Relaxed structures: BaCaTiNbO6

Hydrostatic pressure was applied to BaCaTiNbO6. The atoms and the lattice relaxed at each pressure.

BaCaTiNbO6 (P4mm), relaxed in PBE (Quantum ESPRESSO):
{"group": "P4mm", "cell": {"a": 4.022, "c": 8.047}, "sites": [["Ba", "1a", 0, 0, 0.2433], ["Ca", "1a", 0, 0, 0.7856], ["Nb", "1b", 0.5, 0.5, 0.5056], ["O", "1b", 0.5, 0.5, 0.2463], ["O", "1b", 0.5, 0.5, 0.7495], ["O", "2c", 0, 0.5, 0.5053], ["O", "2c", 0, 0.5, 0.9836], ["Ti", "1b", 0.5, 0.5, 0.9919]]}

BaCaTiNbO6 (P4mm), at 5 GPa, relaxed in PBE (Quantum ESPRESSO):
{"group": "P4mm", "cell": {"a": 3.986, "c": 7.964}, "sites": [["Ba", "1a", 0, 0, 0.2423], ["Ca", "1a", 0, 0, 0.7815], ["Nb", "1b", 0.5, 0.5, 0.5056], ["O", "1b", 0.5, 0.5, 0.2464], ["O", "1b", 0.5, 0.5, 0.7504], ["O", "2c", 0, 0.5, 0.5067], ["O", "2c", 0, 0.5, 0.984], ["Ti", "1b", 0.5, 0.5, 0.9925]]}

BaCaTiNbO6 (P4mm), at 10 GPa, relaxed in PBE (Quantum ESPRESSO):
{"group": "P4mm", "cell": {"a": 3.954, "c": 7.892}, "sites": [["Ba", "1a", 0, 0, 0.2417], ["Ca", "1a", 0, 0, 0.7784], ["Nb", "1b", 0.5, 0.5, 0.5056], ["O", "1b", 0.5, 0.5, 0.2463], ["O", "1b", 0.5, 0.5, 0.7511], ["O", "2c", 0, 0.5, 0.5077], ["O", "2c", 0, 0.5, 0.9843], ["Ti", "1b", 0.5, 0.5, 0.9928]]}

BaCaTiNbO6 (P4mm), at 15 GPa, relaxed in PBE (Quantum ESPRESSO):
{"group": "P4mm", "cell": {"a": 3.925, "c": 7.828}, "sites": [["Ba", "1a", 0, 0, 0.2414], ["Ca", "1a", 0, 0, 0.776], ["Nb", "1b", 0.5, 0.5, 0.5056], ["O", "1b", 0.5, 0.5, 0.2463], ["O", "1b", 0.5, 0.5, 0.7516], ["O", "2c", 0, 0.5, 0.5087], ["O", "2c", 0, 0.5, 0.9844], ["Ti", "1b", 0.5, 0.5, 0.9931]]}
